Relaxed structures: ScIn3N4

In ScIn3N4, one N atom in 16 (site 2 of 4) was replaced by S or As. All runs used one cell of 32 atoms, in which the atoms and the lattice relaxed.

ScIn3N4 (R3m), relaxed in r2SCAN (VASP):
{"group": "R3m", "cell": {"a": 3.523, "c": 34.294}, "sites": [["In", "3a", 0, 0, 0.0014], ["In", "3a", 0, 0, 0.2499], ["In", "3a", 0, 0, 0.4989], ["N", "3a", 0, 0, 0.0649], ["N", "3a", 0, 0, 0.313], ["N", "3a", 0, 0, 0.562], ["N", "3a", 0, 0, 0.8105], ["Sc", "3a", 0, 0, 0.7495]]}

S substituting for N (site 2 of 4) in ScIn3N4 (R3m), 1 in 16, relaxed in r2SCAN (VASP):
{"group": "R3m", "cell": {"a": 7.126, "c": 34.796}, "sites": [["In", "3a", 0, 0, 0.5013], ["In", "3a", 0, 0, 0.7521], ["In", "3a", 0, 0, 0.9995], ["In", "9b", 0.0015, 0.5008, 0.7506], ["In", "9b", 0.0023, 0.5012, 0.4999], ["In", "9b", 0.1847, 0.3693, 0.336], ["N", "3a", 0, 0, 0.062], ["N", "3a", 0, 0, 0.5652], ["N", "3a", 0, 0, 0.8136], ["N", "9b", 0.0039, 0.502, 0.5635], ["N", "9b", 0.1669, 0.3338, 0.1466], ["N", "9b", 0.1676, 0.3351, 0.3972], ["N", "9b", 0.1677, 0.3354, 0.6435], ["S", "3a", 0, 0, 0.3091], ["Sc", "3a", 0, 0, 0.2381], ["Sc", "9b", 0.1668, 0.3337, 0.5824]]}

S substituting for N (site 2 of 4) in ScIn3N4 (R3m), 1 in 16, relaxed in PBEsol (VASP):
{"group": "R3m", "cell": {"a": 7.094, "c": 34.625}, "sites": [["In", "3a", 0, 0, 0.0016], ["In", "3a", 0, 0, 0.252], ["In", "3a", 0, 0, 0.4993], ["In", "9b", 0.0016, 0.5008, 0.2506], ["In", "9b", 0.0023, 0.5012, 0.0002], ["In", "9b", 0.1844, 0.3687, 0.8358], ["N", "3a", 0, 0, 0.0656], ["N", "3a", 0, 0, 0.3137], ["N", "3a", 0, 0, 0.562], ["N", "9b", 0.0042, 0.5021, 0.0638], ["N", "9b", 0.167, 0.334, 0.6467], ["N", "9b", 0.1675, 0.3349, 0.8971], ["N", "9b", 0.1677, 0.3354, 0.1433], ["S", "3a", 0, 0, 0.8085], ["Sc", "3a", 0, 0, 0.7376], ["Sc", "9b", 0.1669, 0.3337, 0.0824]]}

As substituting for N (site 2 of 4) in ScIn3N4 (R3m), 1 in 16, relaxed in r2SCAN (VASP):
{"group": "R3m", "cell": {"a": 7.128, "c": 34.866}, "sites": [["As", "3a", 0, 0, 0.8061], ["In", "3a", 0, 0, 0.0021], ["In", "3a", 0, 0, 0.2522], ["In", "3a", 0, 0, 0.4994], ["In", "9b", 0.0008, 0.5004, 0.2504], ["In", "9b", 0.0047, 0.5024, 0], ["In", "9b", 0.1806, 0.3612, 0.8359], ["N", "3a", 0, 0, 0.0653], ["N", "3a", 0, 0, 0.3132], ["N", "3a", 0, 0, 0.5624], ["N", "9b", 0.0085, 0.5042, 0.0626], ["N", "9b", 0.167, 0.3341, 0.6465], ["N", "9b", 0.1671, 0.3341, 0.1446], ["N", "9b", 0.1687, 0.3374, 0.898], ["Sc", "3a", 0, 0, 0.7348], ["Sc", "9b", 0.1669, 0.3339, 0.0834]]}

As substituting for N (site 2 of 4) in ScIn3N4 (R3m), 1 in 16, relaxed in PBEsol (VASP):
{"group": "R3m", "cell": {"a": 7.095, "c": 34.731}, "sites": [["As", "3a", 0, 0, 0.695], ["In", "3a", 0, 0, 0.0006], ["In", "3a", 0, 0, 0.2478], ["In", "3a", 0, 0, 0.4977], ["In", "9b", 0.0276, 0.5138, 0.9974], ["In", "9b", 0.1672, 0.3344, 0.5828], ["In", "9b", 0.1691, 0.3382, 0.8331], ["N", "3a", 0, 0, 0.1867], ["N", "3a", 0, 0, 0.4344], ["N", "3a", 0, 0, 0.9376], ["N", "9b", 0.0009, 0.5004, 0.689], ["N", "9b", 0.0009, 0.5004, 0.1868], ["N", "9b", 0.0037, 0.5019, 0.9354], ["N", "9b", 0.171, 0.342, 0.7703], ["Sc", "3a", 0, 0, 0.7663], ["Sc", "9b", 0.0005, 0.5002, 0.7499]]}
